Monoclinic Fe2Pd6CuAg from first principles

Fe2Pd6CuAg was derived from FePd3Cu (C2/m) by replacing 50% of the Cu by Ag in an ordered pattern.

PBEsol: plane-wave DFT (VASP), gave the structure
PET-OMat-S: machine-learned potential, relaxed for itself
r2SCAN: meta-GGA DFT (VASP), at the PBEsol geometry

Computing times, on virtual CPUs of a shared Intel Xeon server
Method | k-points | One run
PBEsol (VASP) | 11×11×4 | 4.3 min on 16 CPUs
r2SCAN (VASP) | 11×11×4 | 11 min on 16 CPUs
PET-OMat-S | n/a | under 1 s on 1 CPU
One run is the wall time to compute the 10-atom cell from scratch, at fixed geometry with those k-points, plus any analysis of its bands, orbitals and charges, which differs between methods.

The density of states is a broadened average over interpolated bands, and can be 20% or more from the value at the Fermi level itself. The spins were started parallel, and another order may lie lower.

Property | PBEsol | PET-OMat-S | r2SCAN
Formation energy (eV/atom) | −0.041 | −0.064 | n/a
Spin moment per atom (μB) | 0.74 | n/a | 0.77
Volume per atom (Å³) | 13.95 | 14.68 | n/a
Bulk modulus (GPa) | n/a | 141 | n/a
Density of states within 0.4 eV of E_F (states/eV per atom) | 0.81 | n/a | 0.63

It has no band gap in PBEsol, and the states at the Fermi level are mainly Pd d and Fe d.

At 0 K, PET-OMat-S finds no imaginary vibration in a supercell of 80 atoms.

{"space_group": "Cm (No. 8)", "abc_angstrom": [11.274, 2.747, 9.128], "angles": [90, 99.36, 90], "sites": [["Fe", "2a", 0.8442, 0, 0.5375], ["Fe", "2a", 0.1522, 0, 0.4571], ["Ag", "2a", 0.9496, 0, 0.853], ["Cu", "2a", 0.0533, 0, 0.1498], ["Pd", "2a", 0.742, 0, 0.262], ["Pd", "2a", 0.2485, 0, 0.7345], ["Pd", "2a", 0.6551, 0, 0.954], ["Pd", "2a", 0.3554, 0, 0.0628], ["Pd", "2a", 0.5423, 0, 0.6398], ["Pd", "2a", 0.4573, 0, 0.3496]]}